Relaxed structures: VTiTaGe3

Hydrostatic pressure was applied to VTiTaGe3. The atoms and the lattice relaxed at each pressure.

VTiTaGe3 (Imm2), unstable to distortion according to a learned potential, relaxed in optB88-vdW (CP2K):
{"group": "Imm2", "cell": {"a": 3.67, "b": 5.195, "c": 10.95}, "sites": [["Ge", "2b", 0, 0.5, 0.0054], ["Ge", "2b", 0, 0.5, 0.3245], ["Ge", "2b", 0, 0.5, 0.6695], ["Ta", "2a", 0, 0, 0.9951], ["Ti", "2a", 0, 0, 0.3383], ["V", "2a", 0, 0, 0.6672]]}

VTiTaGe3 (Imm2), at 5 GPa, relaxed in r2SCAN (VASP):
{"group": "Imm2", "cell": {"a": 3.601, "b": 5.091, "c": 10.718}, "sites": [["Ge", "2b", 0, 0.5, 0.006], ["Ge", "2b", 0, 0.5, 0.3236], ["Ge", "2b", 0, 0.5, 0.6699], ["Ta", "2a", 0, 0, 0.9949], ["Ti", "2a", 0, 0, 0.3386], ["V", "2a", 0, 0, 0.667]]}

VTiTaGe3 (Imm2), at 5 GPa, relaxed in PBEsol (GPAW):
{"group": "Imm2", "cell": {"a": 3.587, "b": 5.059, "c": 10.616}, "sites": [["Ge", "2b", 0, 0.5, 0.0062], ["Ge", "2b", 0, 0.5, 0.3222], ["Ge", "2b", 0, 0.5, 0.6711], ["Ta", "2a", 0, 0, 0.9947], ["Ti", "2a", 0, 0, 0.34], ["V", "2a", 0, 0, 0.6658]]}

VTiTaGe3 (Imm2), at 5 GPa, relaxed in optB88-vdW (CP2K):
{"group": "Imm2", "cell": {"a": 3.627, "b": 5.131, "c": 10.807}, "sites": [["Ge", "2b", 0, 0.5, 0.0054], ["Ge", "2b", 0, 0.5, 0.3237], ["Ge", "2b", 0, 0.5, 0.6704], ["Ta", "2a", 0, 0, 0.9953], ["Ti", "2a", 0, 0, 0.3389], ["V", "2a", 0, 0, 0.6663]]}

VTiTaGe3 (Imm2), at 10 GPa, relaxed in r2SCAN (VASP):
{"group": "Imm2", "cell": {"a": 3.567, "b": 5.041, "c": 10.604}, "sites": [["Ge", "2b", 0, 0.5, 0.006], ["Ge", "2b", 0, 0.5, 0.323], ["Ge", "2b", 0, 0.5, 0.6706], ["Ta", "2a", 0, 0, 0.995], ["Ti", "2a", 0, 0, 0.339], ["V", "2a", 0, 0, 0.6664]]}

VTiTaGe3 (Imm2), at 10 GPa, relaxed in PBEsol (GPAW):
{"group": "Imm2", "cell": {"a": 3.556, "b": 5.01, "c": 10.499}, "sites": [["Ge", "2b", 0, 0.5, 0.0061], ["Ge", "2b", 0, 0.5, 0.3217], ["Ge", "2b", 0, 0.5, 0.6718], ["Ta", "2a", 0, 0, 0.9949], ["Ti", "2a", 0, 0, 0.3403], ["V", "2a", 0, 0, 0.6653]]}

VTiTaGe3 (Imm2), at 10 GPa, relaxed in optB88-vdW (CP2K):
{"group": "Imm2", "cell": {"a": 3.591, "b": 5.076, "c": 10.683}, "sites": [["Ge", "2b", 0, 0.5, 0.0053], ["Ge", "2b", 0, 0.5, 0.3232], ["Ge", "2b", 0, 0.5, 0.6711], ["Ta", "2a", 0, 0, 0.9955], ["Ti", "2a", 0, 0, 0.3393], ["V", "2a", 0, 0, 0.6657]]}

VTiTaGe3 (Imm2), at 15 GPa, relaxed in r2SCAN (VASP):
{"group": "Imm2", "cell": {"a": 3.539, "b": 4.997, "c": 10.501}, "sites": [["Ge", "2b", 0, 0.5, 0.0059], ["Ge", "2b", 0, 0.5, 0.3225], ["Ge", "2b", 0, 0.5, 0.6711], ["Ta", "2a", 0, 0, 0.9952], ["Ti", "2a", 0, 0, 0.3394], ["V", "2a", 0, 0, 0.666]]}

VTiTaGe3 (Imm2), at 15 GPa, relaxed in PBEsol (GPAW):
{"group": "Imm2", "cell": {"a": 3.531, "b": 4.966, "c": 10.393}, "sites": [["Ge", "2b", 0, 0.5, 0.0059], ["Ge", "2b", 0, 0.5, 0.3213], ["Ge", "2b", 0, 0.5, 0.6724], ["Ta", "2a", 0, 0, 0.9951], ["Ti", "2a", 0, 0, 0.3405], ["V", "2a", 0, 0, 0.6649]]}

VTiTaGe3 (Imm2), at 15 GPa, relaxed in optB88-vdW (CP2K):
{"group": "Imm2", "cell": {"a": 3.559, "b": 5.028, "c": 10.574}, "sites": [["Ge", "2b", 0, 0.5, 0.0052], ["Ge", "2b", 0, 0.5, 0.3227], ["Ge", "2b", 0, 0.5, 0.6716], ["Ta", "2a", 0, 0, 0.9956], ["Ti", "2a", 0, 0, 0.3395], ["V", "2a", 0, 0, 0.6654]]}
